Relaxed structures: GaIn6P7

Biaxial strain was applied to GaIn6P7 in the (0001) plane. Positive strain is tensile. Indices refer to the conventional cell of the ordered crystal (R3m). On the cubic axes of the simpler crystal in which In and Ga aren't told apart, (0001) is of the type {111}. The atoms and the rest of the lattice relaxed, so that the only stress is the imposed one.

GaIn6P7 (R3m), -0.8% biaxial strain in the (0001) plane, relaxed in PBEsol:
{"group": "R3m", "cell": {"a": 4.081, "c": 70.926}, "sites": [["Ga", "3a", 0, 0, 0.8573], ["In", "3a", 0, 0, 0.1449], ["In", "3a", 0, 0, 0.2847], ["In", "3a", 0, 0, 0.4298], ["In", "3a", 0, 0, 0.5697], ["In", "3a", 0, 0, 0.7148], ["In", "3a", 0, 0, 0.9998], ["P", "3a", 0, 0, 0.0355], ["P", "3a", 0, 0, 0.1808], ["P", "3a", 0, 0, 0.3205], ["P", "3a", 0, 0, 0.4656], ["P", "3a", 0, 0, 0.6055], ["P", "3a", 0, 0, 0.7506], ["P", "3a", 0, 0, 0.8905]]}

GaIn6P7 (R3m), -1.6% biaxial strain in the (0001) plane, relaxed in PBEsol:
{"group": "R3m", "cell": {"a": 4.049, "c": 71.271}, "sites": [["Ga", "3a", 0, 0, 0.8574], ["In", "3a", 0, 0, 0.145], ["In", "3a", 0, 0, 0.2848], ["In", "3a", 0, 0, 0.43], ["In", "3a", 0, 0, 0.5698], ["In", "3a", 0, 0, 0.7149], ["In", "3a", 0, 0, 0.9999], ["P", "3a", 0, 0, 0.0354], ["P", "3a", 0, 0, 0.1808], ["P", "3a", 0, 0, 0.3204], ["P", "3a", 0, 0, 0.4655], ["P", "3a", 0, 0, 0.6053], ["P", "3a", 0, 0, 0.7505], ["P", "3a", 0, 0, 0.8904]]}

GaIn6P7 (R3m), -2.4% biaxial strain in the (0001) plane, relaxed in PBEsol:
{"group": "R3m", "cell": {"a": 4.016, "c": 71.628}, "sites": [["Ga", "3a", 0, 0, 0.8574], ["In", "3a", 0, 0, 0.1452], ["In", "3a", 0, 0, 0.2849], ["In", "3a", 0, 0, 0.4301], ["In", "3a", 0, 0, 0.5699], ["In", "3a", 0, 0, 0.715], ["In", "3a", 0, 0, 0], ["P", "3a", 0, 0, 0.0353], ["P", "3a", 0, 0, 0.1807], ["P", "3a", 0, 0, 0.3202], ["P", "3a", 0, 0, 0.4654], ["P", "3a", 0, 0, 0.6052], ["P", "3a", 0, 0, 0.7504], ["P", "3a", 0, 0, 0.8902]]}

GaIn6P7 (R3m), -2.4% biaxial strain in the (0001) plane, other dimensions held, relaxed in PBEsol:
{"group": "R3m", "cell": {"a": 4.016, "c": 70.587}, "sites": [["Ga", "3a", 0, 0, 0.8573], ["In", "3a", 0, 0, 0.1451], ["In", "3a", 0, 0, 0.2848], ["In", "3a", 0, 0, 0.43], ["In", "3a", 0, 0, 0.5698], ["In", "3a", 0, 0, 0.7149], ["In", "3a", 0, 0, 0.9999], ["P", "3a", 0, 0, 0.0354], ["P", "3a", 0, 0, 0.1808], ["P", "3a", 0, 0, 0.3203], ["P", "3a", 0, 0, 0.4655], ["P", "3a", 0, 0, 0.6053], ["P", "3a", 0, 0, 0.7505], ["P", "3a", 0, 0, 0.8903]]}
